Relaxed structures: LaAu4ZnAl2

In LaAu4ZnAl2, one Zn atom in 4 was replaced by Cu, Ga or Sn. All runs used one cell of 32 atoms, in which the atoms and the lattice relaxed.

LaAu4ZnAl2 (R-3m), relaxed in r2SCAN:
{"group": "R-3m", "cell": {"a": 4.405, "c": 27.543}, "sites": [["Al", "6c", 0, 0, 0.2381], ["Au", "6c", 0, 0, 0.1341], ["Au", "6c", 0, 0, 0.4016], ["La", "3a", 0, 0, 0], ["Zn", "3b", 0, 0, 0.5]]}

LaAu4ZnAl2 (R-3m), relaxed in PBEsol:
{"group": "R-3m", "cell": {"a": 4.393, "c": 27.012}, "sites": [["Al", "6c", 0, 0, 0.2397], ["Au", "6c", 0, 0, 0.134], ["Au", "6c", 0, 0, 0.401], ["La", "3a", 0, 0, 0], ["Zn", "3b", 0, 0, 0.5]]}

LaAu4ZnAl2 (R-3m), relaxed in r2SCAN+D3(BJ):
{"group": "R-3m", "cell": {"a": 4.384, "c": 27.292}, "sites": [["Al", "6c", 0, 0, 0.2384], ["Au", "6c", 0, 0, 0.134], ["Au", "6c", 0, 0, 0.4014], ["La", "3a", 0, 0, 0], ["Zn", "3b", 0, 0, 0.5]]}

LaAu4ZnAl2 (R-3m), relaxed in HSE06:
{"group": "R-3m", "cell": {"a": 4.426, "c": 27.434}, "sites": [["Al", "6c", 0, 0, 0.2398], ["Au", "6c", 0, 0, 0.1343], ["Au", "6c", 0, 0, 0.4019], ["La", "3a", 0, 0, 0], ["Zn", "3b", 0, 0, 0.5]]}

Cu substituting for Zn in LaAu4ZnAl2 (R-3m), 1 in 4, relaxed in r2SCAN:
{"group": "R-3m", "cell": {"a": 8.799, "c": 27.487}, "sites": [["Al", "6c", 0, 0, 0.2625], ["Al", "18h", 0.0021, 0.5011, 0.7373], ["Au", "6c", 0, 0, 0.0978], ["Au", "6c", 0, 0, 0.3663], ["Au", "18h", 0.0001, 0.5001, 0.0983], ["Au", "18h", 0.0011, 0.5005, 0.6346], ["Cu", "3a", 0, 0, 0], ["La", "3b", 0, 0, 0.5], ["La", "9d", 0, 0.5, 0.5], ["Zn", "9e", 0, 0.5, 0]]}

Cu substituting for Zn in LaAu4ZnAl2 (R-3m), 1 in 4, relaxed in PBEsol:
{"group": "R-3m", "cell": {"a": 8.771, "c": 27.002}, "sites": [["Al", "6c", 0, 0, 0.2389], ["Al", "18h", 0.0021, 0.501, 0.2387], ["Au", "6c", 0, 0, 0.1336], ["Au", "6c", 0, 0, 0.4016], ["Au", "18h", 0.0002, 0.5001, 0.5989], ["Au", "18h", 0.0014, 0.5007, 0.1344], ["Cu", "3b", 0, 0, 0.5], ["La", "3a", 0, 0, 0], ["La", "9e", 0, 0.5, 0], ["Zn", "9d", 0, 0.5, 0.5]]}

Cu substituting for Zn in LaAu4ZnAl2 (R-3m), 1 in 4, relaxed in r2SCAN+D3(BJ):
{"group": "R-3m", "cell": {"a": 8.757, "c": 27.245}, "sites": [["Al", "6c", 0, 0, 0.2623], ["Al", "18h", 0.002, 0.501, 0.7376], ["Au", "6c", 0, 0, 0.0981], ["Au", "6c", 0, 0, 0.3664], ["Au", "18h", 0.0001, 0.5001, 0.0985], ["Au", "18h", 0.001, 0.5005, 0.6345], ["Cu", "3a", 0, 0, 0], ["La", "3b", 0, 0, 0.5], ["La", "9d", 0, 0.5, 0.5], ["Zn", "9e", 0, 0.5, 0]]}

Cu substituting for Zn in LaAu4ZnAl2 (R-3m), 1 in 4, relaxed in HSE06:
{"group": "R-3m", "cell": {"a": 8.839, "c": 27.406}, "sites": [["Al", "6c", 0, 0, 0.261], ["Al", "18h", 0.0022, 0.5011, 0.7386], ["Au", "6c", 0, 0, 0.0976], ["Au", "6c", 0, 0, 0.3662], ["Au", "18h", 0.0003, 0.5001, 0.0981], ["Au", "18h", 0.0009, 0.5005, 0.6347], ["Cu", "3a", 0, 0, 0], ["La", "3b", 0, 0, 0.5], ["La", "9d", 0, 0.5, 0.5], ["Zn", "9e", 0, 0.5, 0]]}

Ga substituting for Zn in LaAu4ZnAl2 (R-3m), 1 in 4, relaxed in r2SCAN:
{"group": "R-3m", "cell": {"a": 8.796, "c": 27.721}, "sites": [["Al", "6c", 0, 0, 0.238], ["Al", "18h", 0.0016, 0.5008, 0.7611], ["Au", "6c", 0, 0, 0.133], ["Au", "6c", 0, 0, 0.4017], ["Au", "18h", 0.0006, 0.5003, 0.4014], ["Au", "18h", 0.0013, 0.5006, 0.8669], ["Ga", "3b", 0, 0, 0.5], ["La", "3a", 0, 0, 0], ["La", "9e", 0, 0.5, 0], ["Zn", "9d", 0, 0.5, 0.5]]}

Ga substituting for Zn in LaAu4ZnAl2 (R-3m), 1 in 4, relaxed in PBEsol:
{"group": "R-3m", "cell": {"a": 8.786, "c": 27.113}, "sites": [["Al", "6c", 0, 0, 0.2601], ["Al", "18h", 0.0018, 0.5009, 0.2594], ["Au", "6c", 0, 0, 0.099], ["Au", "6c", 0, 0, 0.3667], ["Au", "18h", 0.0005, 0.5003, 0.9008], ["Au", "18h", 0.0014, 0.5007, 0.3668], ["Ga", "3a", 0, 0, 0], ["La", "3b", 0, 0, 0.5], ["La", "9d", 0, 0.5, 0.5], ["Zn", "9e", 0, 0.5, 0]]}

Ga substituting for Zn in LaAu4ZnAl2 (R-3m), 1 in 4, relaxed in r2SCAN+D3(BJ):
{"group": "R-3m", "cell": {"a": 8.76, "c": 27.436}, "sites": [["Al", "6c", 0, 0, 0.2617], ["Al", "18h", 0.0015, 0.5008, 0.2608], ["Au", "6c", 0, 0, 0.0985], ["Au", "6c", 0, 0, 0.3671], ["Au", "18h", 0.0006, 0.5003, 0.9012], ["Au", "18h", 0.0012, 0.5006, 0.3668], ["Ga", "3a", 0, 0, 0], ["La", "3b", 0, 0, 0.5], ["La", "9d", 0, 0.5, 0.5], ["Zn", "9e", 0, 0.5, 0]]}

Ga substituting for Zn in LaAu4ZnAl2 (R-3m), 1 in 4, relaxed in HSE06:
{"group": "R-3m", "cell": {"a": 8.842, "c": 27.575}, "sites": [["Al", "6c", 0, 0, 0.2603], ["Al", "18h", 0.0018, 0.5009, 0.259], ["Au", "6c", 0, 0, 0.0977], ["Au", "6c", 0, 0, 0.3667], ["Au", "18h", 0.0003, 0.5002, 0.3666], ["Au", "18h", 0.0009, 0.5004, 0.9018], ["Ga", "3a", 0, 0, 0], ["La", "3b", 0, 0, 0.5], ["La", "9d", 0, 0.5, 0.5], ["Zn", "9e", 0, 0.5, 0]]}

Sn substituting for Zn in LaAu4ZnAl2 (R-3m), 1 in 4, relaxed in r2SCAN:
{"group": "R-3m", "cell": {"a": 8.747, "c": 28.684}, "sites": [["Al", "6c", 0, 0, 0.2386], ["Al", "18h", 0.0077, 0.5038, 0.7603], ["Au", "6c", 0, 0, 0.1356], ["Au", "6c", 0, 0, 0.398], ["Au", "18h", 0.003, 0.5015, 0.5995], ["Au", "18h", 0.0074, 0.5037, 0.8759], ["La", "3a", 0, 0, 0], ["La", "9e", 0, 0.5, 0], ["Sn", "3b", 0, 0, 0.5], ["Zn", "9d", 0, 0.5, 0.5]]}

Sn substituting for Zn in LaAu4ZnAl2 (R-3m), 1 in 4, relaxed in PBEsol:
{"group": "R-3m", "cell": {"a": 8.791, "c": 27.531}, "sites": [["Al", "6c", 0, 0, 0.2435], ["Al", "18h", 0.0027, 0.5014, 0.7589], ["Au", "6c", 0, 0, 0.133], ["Au", "6c", 0, 0, 0.3971], ["Au", "18h", 0.0026, 0.5013, 0.5995], ["Au", "18h", 0.0138, 0.5069, 0.8711], ["La", "3a", 0, 0, 0], ["La", "9e", 0, 0.5, 0], ["Sn", "3b", 0, 0, 0.5], ["Zn", "9d", 0, 0.5, 0.5]]}

Sn substituting for Zn in LaAu4ZnAl2 (R-3m), 1 in 4, relaxed in r2SCAN+D3(BJ):
{"group": "R-3m", "cell": {"a": 8.731, "c": 28.164}, "sites": [["Al", "6c", 0, 0, 0.2595], ["Al", "18h", 0.0049, 0.5024, 0.2606], ["Au", "6c", 0, 0, 0.102], ["Au", "6c", 0, 0, 0.3661], ["Au", "18h", 0.0028, 0.5014, 0.0994], ["Au", "18h", 0.0106, 0.5053, 0.3732], ["La", "3b", 0, 0, 0.5], ["La", "9d", 0, 0.5, 0.5], ["Sn", "3a", 0, 0, 0], ["Zn", "9e", 0, 0.5, 0]]}

Sn substituting for Zn in LaAu4ZnAl2 (R-3m), 1 in 4, relaxed in HSE06:
{"group": "R-3m", "cell": {"a": 8.818, "c": 28.268}, "sites": [["Al", "6c", 0, 0, 0.2405], ["Al", "18h", 0.004, 0.502, 0.7579], ["Au", "6c", 0, 0, 0.133], ["Au", "6c", 0, 0, 0.3989], ["Au", "18h", 0.0022, 0.5011, 0.5984], ["Au", "18h", 0.0095, 0.5048, 0.8736], ["La", "3a", 0, 0, 0], ["La", "9e", 0, 0.5, 0], ["Sn", "3b", 0, 0, 0.5], ["Zn", "9d", 0, 0.5, 0.5]]}
